Relaxed structures: Zn2ZrF8

Films of Zn2ZrF8 with (001) faces were cut to different thicknesses. Each has the bulk's composition, and bare surfaces. Indices refer to the conventional cell of the ordered crystal (C2/m). The in-plane lattice was held at the bulk's, and all atoms relaxed.

Zn2ZrF8 (C2/m), relaxed in PBEsol (GPAW):
{"group": "C2/m", "cell": {"a": 9.4, "b": 6.973, "c": 4.269, "beta": 92.62}, "sites": [["F", "4i", 0.0962, 0.5, 0.7559], ["F", "4i", 0.1743, 0, 0.7449], ["F", "8j", 0.0988, 0.2095, 0.2467], ["Zn", "4i", 0.1177, 0.5, 0.2697], ["Zr", "2a", 0, 0, 0]]}

Zn2ZrF8 (C2/m), relaxed in r2SCAN (VASP):
{"group": "C2/m", "cell": {"a": 9.371, "b": 6.993, "c": 4.269, "beta": 94.0}, "sites": [["F", "4i", 0.0967, 0.5, 0.7601], ["F", "4i", 0.1726, 0, 0.7433], ["F", "8j", 0.1015, 0.2113, 0.2491], ["Zn", "4i", 0.119, 0.5, 0.2789], ["Zr", "2a", 0, 0, 0]]}

The (001) surface of Zn2ZrF8 (C2/m), 4.3 Å film, relaxed in HSE06 (VASP):
11
Lattice="5.9021 -0.0061 0 -1.7153 5.6473 0 0 0 15.3149" pbc="T T F"
F -0.548 4.781 6.462
F -0.07 1.839 6.603
F 2.573 2.465 6.591
F 2.406 5.175 6.603
Zn 1.013 3.623 6.79
Zr 5.73 0.121 7.657
Zn 2.83 2.274 8.525
F 1.437 0.721 8.712
F 1.27 3.432 8.724
F 3.913 4.057 8.712
F 4.391 1.116 8.853

The (001) surface of Zn2ZrF8 (C2/m), 4.3 Å film, relaxed in PBEsol (GPAW):
11
Lattice="5.8523 -0.0011 0 -1.6961 5.6011 0 0 0 15.3149" pbc="T T F"
F -0.54 4.743 6.448
F -0.084 1.836 6.613
F 2.548 2.451 6.569
F 2.374 5.148 6.613
Zn 0.999 3.601 6.825
Zr 5.682 0.125 7.657
Zn 2.817 2.252 8.49
F 1.441 0.704 8.702
F 1.268 3.402 8.746
F 3.899 4.017 8.702
F 4.356 1.11 8.867

The (001) surface of Zn2ZrF8 (C2/m), 4.3 Å film, relaxed in r2SCAN (VASP):
11
Lattice="5.8471 0.0147 0 -1.6795 5.6008 0 0 0 15.3149" pbc="T T F"
F -0.526 4.745 6.431
F -0.08 1.852 6.611
F 2.572 2.445 6.59
F 2.372 5.156 6.611
Zn 1.018 3.599 6.791
Zr 5.677 0.141 7.657
Zn 2.81 2.269 8.524
F 1.456 0.712 8.704
F 1.256 3.422 8.725
F 3.908 4.015 8.704
F 4.354 1.123 8.884

The (001) surface of Zn2ZrF8 (C2/m), 8.5 Å film, relaxed in HSE06 (VASP):
22
Lattice="5.9021 -0.0061 0 -1.7153 5.6473 0 0 0 19.5824" pbc="T T F"
F -0.48 4.73 6.347
F 0.008 1.838 6.393
F 2.43 5.102 6.393
F 2.595 2.448 6.847
Zn 1.058 3.589 6.758
Zr 5.744 0.112 7.45
F 1.376 0.749 8.58
F 4.433 1.084 8.62
F 3.869 4.108 8.58
Zn 2.837 2.269 8.796
F 1.083 3.57 8.81
F 2.588 2.453 10.772
Zn 0.835 3.755 10.786
F -0.197 1.916 11.002
F -0.762 4.94 10.963
F 2.296 5.275 11.002
Zr 5.545 0.259 12.133
F 1.076 3.575 12.736
Zn 2.613 2.435 12.825
F 1.242 0.922 13.189
F 4.151 1.294 13.235
F 3.664 4.186 13.189

The (001) surface of Zn2ZrF8 (C2/m), 8.5 Å film, relaxed in PBEsol (GPAW):
22
Lattice="5.8523 -0.0011 0 -1.6961 5.6011 0 0 0 19.5824" pbc="T T F"
F -0.014 1.839 6.423
F -0.481 4.699 6.352
F 2.392 5.08 6.423
F 2.572 2.434 6.838
Zn 1.04 3.571 6.789
Zr 5.687 0.122 7.474
F 1.369 0.744 8.595
F 4.389 1.085 8.65
F 3.841 4.074 8.595
Zn 2.797 2.266 8.784
F 1.068 3.549 8.824
F 2.577 2.43 10.758
Zn 0.848 3.713 10.799
F -0.743 4.894 10.933
F -0.195 1.905 10.987
F 2.276 5.235 10.987
Zr 5.507 0.255 12.109
F 1.074 3.545 12.744
Zn 2.606 2.408 12.793
F 1.253 0.899 13.159
F 4.126 1.28 13.231
F 3.659 4.14 13.159

The (001) surface of Zn2ZrF8 (C2/m), 8.5 Å film, relaxed in r2SCAN (VASP):
22
Lattice="5.8471 0.0147 0 -1.6795 5.6008 0 0 0 19.5824" pbc="T T F"
F -0.466 4.7 6.333
F -0.013 1.854 6.439
F 2.389 5.091 6.439
F 2.59 2.432 6.848
Zn 1.055 3.572 6.775
Zr 5.69 0.132 7.482
F 1.398 0.74 8.602
F 3.865 4.063 8.602
F 4.397 1.091 8.685
Zn 2.81 2.269 8.799
F 1.078 3.554 8.811
F 2.58 2.44 10.772
Zn 0.848 3.725 10.783
F -0.739 4.903 10.897
F -0.206 1.93 10.98
F 2.26 5.254 10.98
Zr 5.495 0.276 12.101
F 1.068 3.561 12.734
Zn 2.604 2.422 12.807
F 1.269 0.902 13.143
F 3.672 4.139 13.143
F 4.125 1.293 13.249

The (001) surface of Zn2ZrF8 (C2/m), 12.8 Å film, relaxed in HSE06 (VASP):
33
Lattice="5.9021 -0.0061 0 -1.7153 5.6473 0 0 0 23.8498" pbc="T T F"
F -0.002 1.846 6.369
F -0.486 4.735 6.353
F 2.42 5.108 6.369
Zn 1.062 3.586 6.744
F 2.599 2.446 6.848
Zr 5.727 0.124 7.427
F 1.343 0.774 8.575
F 4.41 1.102 8.605
F 3.834 4.132 8.575
Zn 2.811 2.288 8.819
F 1.095 3.562 8.779
F 2.518 2.505 10.847
Zn 0.87 3.728 10.799
F -0.709 4.9 10.822
F -0.191 1.978 10.894
F 2.238 5.251 10.894
Zr 5.558 0.249 11.925
F 1.262 0.9 12.956
F 4.208 1.251 13.028
F 0.981 3.646 13.003
F 3.691 4.173 12.956
Zn 2.629 2.423 13.05
Zn 0.688 3.863 15.031
F 2.405 2.589 15.071
F -0.91 5.05 15.245
F -0.335 2.02 15.275
F 2.157 5.377 15.275
Zr 5.39 0.374 16.423
F 0.901 3.706 17.001
Zn 2.437 2.565 17.106
F 1.08 1.043 17.481
F 3.986 1.416 17.497
F 3.501 4.306 17.481

The (001) surface of Zn2ZrF8 (C2/m), 12.8 Å film, relaxed in PBEsol (GPAW):
33
Lattice="5.8523 -0.0011 0 -1.6961 5.6011 0 0 0 23.8498" pbc="T T F"
F -0.025 1.847 6.397
F -0.494 4.709 6.38
F 2.381 5.089 6.397
Zn 1.036 3.574 6.791
F 2.566 2.438 6.867
Zr 5.657 0.144 7.463
F 1.315 0.784 8.613
F 4.351 1.113 8.643
F 3.787 4.114 8.613
Zn 2.759 2.294 8.832
F 1.063 3.553 8.814
Zn 0.867 3.699 10.832
F -0.703 4.864 10.808
F -0.199 1.973 10.902
F 2.507 2.482 10.855
F 2.21 5.22 10.902
Zr 5.512 0.252 11.925
F 1.265 0.886 12.947
F 3.675 4.133 12.947
F 4.178 1.242 13.042
Zn 2.608 2.407 13.017
F 0.968 3.624 12.994
F 2.412 2.552 15.035
Zn 0.716 3.811 15.018
F -0.312 1.991 15.237
F -0.876 4.993 15.207
F 2.16 5.322 15.237
Zr 5.366 0.36 16.387
F 0.909 3.668 16.983
Zn 2.439 2.532 17.058
F 1.094 1.016 17.453
F 3.969 1.396 17.47
F 3.5 4.258 17.453

The (001) surface of Zn2ZrF8 (C2/m), 12.8 Å film, relaxed in r2SCAN (VASP):
33
Lattice="5.8471 0.0147 0 -1.6795 5.6008 0 0 0 23.8498" pbc="T T F"
F -0.468 4.702 6.347
F -0.017 1.858 6.409
F 2.384 5.094 6.409
Zn 1.061 3.567 6.771
F 2.595 2.428 6.863
Zr 5.672 0.144 7.46
F 1.361 0.77 8.601
F 3.824 4.09 8.601
F 4.374 1.108 8.671
Zn 2.788 2.285 8.836
F 1.086 3.548 8.797
Zn 0.878 3.703 10.815
F -0.689 4.866 10.785
F -0.198 1.987 10.897
F 2.519 2.485 10.864
F 2.209 5.229 10.897
Zr 5.508 0.267 11.925
F 1.28 0.89 12.953
Zn 2.611 2.417 13.035
F 0.969 3.635 12.986
F 3.686 4.133 12.953
F 4.178 1.254 13.065
Zn 0.701 3.834 15.013
F 2.402 2.571 15.053
F -0.336 2.03 15.248
F -0.886 5.012 15.179
F 2.128 5.349 15.248
Zr 5.343 0.389 16.39
F 0.894 3.691 16.987
Zn 2.428 2.553 17.079
F 1.104 1.026 17.44
F 3.506 4.262 17.44
F 3.957 1.418 17.503
